Relaxed structures: FeB2N3

Biaxial strain was applied to FeB2N3 in the (0001) plane. Positive strain is tensile. Indices refer to the conventional cell of the ordered crystal (R32). The atoms and the rest of the lattice relaxed, so that the only stress is the imposed one.

FeB2N3 (R32), -0.8% biaxial strain in the (0001) plane, spin-polarized, relaxed in rev-vdW-DF2 (VASP):
{"group": "R32", "cell": {"a": 4.444, "c": 18.717}, "sites": [["B", "3a", 0, 0, 0], ["B", "3b", 0, 0, 0.5], ["B", "6c", 0, 0, 0.1669], ["Fe", "6c", 0, 0, 0.3812], ["N", "9d", 0, 0.6786, 0], ["N", "9e", 0, 0.3382, 0.5]]}

FeB2N3 (R32), -1.6% biaxial strain in the (0001) plane, spin-polarized, relaxed in rev-vdW-DF2 (VASP):
{"group": "R32", "cell": {"a": 4.408, "c": 18.842}, "sites": [["B", "3a", 0, 0, 0], ["B", "3b", 0, 0, 0.5], ["B", "6c", 0, 0, 0.167], ["Fe", "6c", 0, 0, 0.3819], ["N", "9d", 0, 0.6769, 0], ["N", "9e", 0, 0.3378, 0.5]]}

FeB2N3 (R32), -2.4% biaxial strain in the (0001) plane, spin-polarized, relaxed in rev-vdW-DF2 (VASP):
{"group": "R32", "cell": {"a": 4.373, "c": 18.966}, "sites": [["B", "3a", 0, 0, 0], ["B", "3b", 0, 0, 0.5], ["B", "6c", 0, 0, 0.167], ["Fe", "6c", 0, 0, 0.3827], ["N", "9d", 0, 0.6752, 0], ["N", "9e", 0, 0.3375, 0.5]]}

FeB2N3 (R32), -2.4% biaxial strain in the (0001) plane, other dimensions held, spin-polarized, relaxed in rev-vdW-DF2 (VASP):
{"group": "R32", "cell": {"a": 4.373, "c": 18.594}, "sites": [["B", "3a", 0, 0, 0], ["B", "3b", 0, 0, 0.5], ["B", "6c", 0, 0, 0.167], ["Fe", "6c", 0, 0, 0.3834], ["N", "9d", 0, 0.6756, 0], ["N", "9e", 0, 0.3378, 0.5]]}
